Relaxed structures: Bi6MoO12

The amount of S in Bi6MoO12 was varied, by putting it in place of one O atom (next to 2 Bi) in cells of 38 and 19 atoms. In each cell the atoms and the lattice relaxed.

S substituting for O (next to 2 Bi) in Bi6MoO12 (R-3), 4.17% S, relaxed in HSE06:
38
Lattice="0.0548 6.6818 6.4328 -5.2393 3.0331 -6.1776 -5.3426 -3.1514 6.2058" pbc="T T T"
O -3.508 2.744 -2.834
O -5.982 5.061 -2.609
O -6.544 1.814 -2.298
O -3.973 4.603 -0.642
O -4.532 1.44 -0.438
Bi -6.62 1.667 -0.097
O -7.003 3.755 -0.143
Mo -0.077 0.018 0.013
Bi -2.79 2.505 0.124
Bi -5.798 5.395 0.199
O -1.94 0.574 1.037
O -9.81 1.102 0.979
O -5.247 8.322 1.464
O -5.9 2.049 2.195
O -3.262 2.74 2.196
O -5.25 4.724 2.152
Bi -6.245 -1.251 2.932
Bi -2.437 0.835 3.117
Mo -5.195 3.222 3.302
Bi -1.683 4.712 3.309
Bi -8.395 6.07 3.314
Bi -9.25 1.65 3.404
Bi -4.649 7.718 3.489
O -6.645 3.584 4.255
O -3.748 4.601 4.277
O -4.402 2.054 4.492
O -6.284 -2 4.991
O -1.308 5.177 5.351
O -9.292 6.043 5.392
Bi -3.32 5.115 6.305
Bi -7.589 3.535 6.469
S -6.066 5.5 6.51
Bi -4.355 1.341 6.653
O -6.395 1.878 6.713
O -3.167 3.073 7.047
O -7.31 3.683 8.799
O -4.555 1.598 8.947
O -4.224 4.772 9.161

S substituting for O (next to 2 Bi) in Bi6MoO12 (R-3), 4.17% S, relaxed in PBEsol:
38
Lattice="0.0338 6.0336 6.2834 -5.2443 3.0239 -6.318 -5.1891 -3.0312 6.2689" pbc="T T T"
O -3.324 2.673 -2.794
O -5.888 4.857 -2.682
O -6.545 1.547 -2.563
O -3.955 4.402 -0.67
O -4.596 1.299 -0.605
O -7.245 3.489 -0.588
Bi -6.739 1.364 -0.212
Bi -2.944 2.579 -0.055
Bi -5.995 5.239 -0.118
Mo -5.145 9.01 0.055
O -9.366 1.125 1.033
O -4.743 7.392 1.036
O -1.524 0.176 1.163
O -6.185 1.904 2.006
O -3.576 2.693 2.006
O -5.62 4.609 2.067
Bi -1.551 4.243 3.034
Bi -6.047 -0.91 3.139
Mo -5.232 3.044 3.085
Bi -8.167 5.674 3.068
Bi -2.331 0.406 3.246
Bi -8.97 1.702 3.206
Bi -4.427 6.842 3.215
O -3.921 4.343 4.093
O -6.744 3.384 4.18
O -4.611 1.705 4.284
O -5.797 -1.82 5.189
O -1.118 4.578 5.226
O -8.847 5.535 5.198
Bi -3.259 4.836 6.1
Bi -7.687 3.286 6.226
Bi -4.388 1.028 6.426
O -6.532 1.496 6.726
O -3.117 2.779 6.823
S -5.813 4.873 6.773
O -4.536 1.294 8.788
O -7.207 3.335 9.003
O -3.908 4.534 9.193

S substituting for O (next to 2 Bi) in Bi6MoO12 (R-3), 4.17% S, relaxed in r2SCAN:
38
Lattice="-0.01 6.4692 6.3628 -5.1868 3.0656 -6.192 -5.2334 -3.0822 6.2234" pbc="T T T"
O -3.349 2.719 -2.779
O -5.898 5.014 -2.68
O -6.463 1.844 -2.406
O -3.951 4.504 -0.621
O -4.542 1.467 -0.425
O -7.076 3.749 -0.3
Bi -6.646 1.645 -0.117
Bi -2.871 2.686 0.074
Bi -5.869 5.426 0.115
Mo -5.191 9.488 0.217
O -1.745 0.33 1.089
O -9.506 1.128 1.068
O -4.969 7.957 1.333
O -6.007 2.094 2.102
O -3.376 2.89 2.127
O -5.46 4.823 2.154
Bi -6.073 -1.119 3.01
Bi -2.338 0.615 3.126
Bi -1.722 4.54 3.221
Bi -8.206 5.948 3.244
Bi -9.036 1.709 3.324
Mo -5.226 3.236 3.25
Bi -4.551 7.427 3.421
O -3.805 4.58 4.206
O -6.707 3.571 4.251
O -4.498 2.019 4.423
O -6 -1.949 5.053
O -1.288 4.963 5.333
O -9.072 5.889 5.319
Bi -3.305 5.058 6.29
Bi -7.647 3.508 6.441
Bi -4.363 1.24 6.574
S -6.018 5.383 6.565
O -6.436 1.815 6.733
O -3.109 2.973 6.942
O -7.295 3.62 8.835
O -4.454 1.456 8.858
O -4.091 4.66 9.096

S substituting for O (next to 2 Bi) in Bi6MoO12 (R-3), 8.33% S, relaxed in HSE06:
19
Lattice="-5.1226 -3.3534 -3.2539 -0.1741 6.6178 -2.9055 5.246 -3.6128 -3.1911" pbc="T T T"
O 0.38 -1.792 -8.145
Bi -2.399 0.087 -6.243
Bi 0.78 -2.27 -6.087
Bi 1.948 1.528 -6.053
S -0.886 2.085 -6.062
Mo -5.206 3.288 -6.11
O -1.157 -1.511 -5.67
O 2.173 -0.667 -5.731
O 1.108 -5.8 -5.419
O 3.288 3.126 -5.036
O 4.53 -2.356 -4.265
O -1.343 5.13 -3.937
O 1.277 1.185 -3.725
O 0.643 -1.8 -3.598
O -1.937 0.361 -3.58
Bi -1.457 -1.754 -3.162
Bi -0.772 2.03 -3.17
Bi 2.25 -0.592 -3.13
O 1.395 -0.407 -1.128

S substituting for O (next to 2 Bi) in Bi6MoO12 (R-3), 8.33% S, relaxed in PBEsol:
19
Lattice="-5.1386 -3.2982 -3.2873 -0.1027 6.3097 -2.8404 5.1516 -3.4202 -3.1887" pbc="T T T"
O 0.341 -1.832 -8.073
Bi -2.545 -0.019 -6.171
S -0.868 1.89 -6.081
Mo -5.15 3.028 -6.075
Bi 0.772 -2.343 -5.982
Bi 1.895 1.556 -5.995
O 2.151 -0.654 -5.71
O -1.293 -1.661 -5.601
O 1.033 -5.498 -5.489
O 3.287 3.115 -4.971
O -3.697 -3.706 -4.402
O 4.398 -2.191 -4.305
O 1.354 1.217 -3.774
O -1.185 4.764 -3.806
O 0.662 -1.798 -3.609
O -2.073 0.357 -3.631
Bi -1.492 -1.766 -3.162
Bi -0.841 2.067 -3.21
Bi 2.355 -0.613 -3.118

S substituting for O (next to 2 Bi) in Bi6MoO12 (R-3), 8.33% S, relaxed in r2SCAN:
19
Lattice="-5.1179 -3.3604 -3.2878 -0.1357 6.4871 -2.8471 5.1889 -3.5507 -3.214" pbc="T T T"
O 0.368 -1.87 -8.123
Bi -2.465 -0.002 -6.225
S -0.902 1.983 -6.105
Mo -5.17 3.139 -6.085
Bi 0.784 -2.356 -6.045
Bi 1.898 1.51 -6.019
O 2.172 -0.707 -5.751
O -1.193 -1.588 -5.642
O 1.062 -5.728 -5.484
O 3.266 3.105 -5.003
O 4.445 -2.287 -4.313
O 1.324 1.163 -3.773
O -1.255 4.971 -3.848
O 0.67 -1.83 -3.596
O -1.986 0.357 -3.597
Bi -1.459 -1.768 -3.158
Bi -0.81 2.048 -3.172
Bi 2.314 -0.628 -3.122
O 1.41 -0.391 -1.139
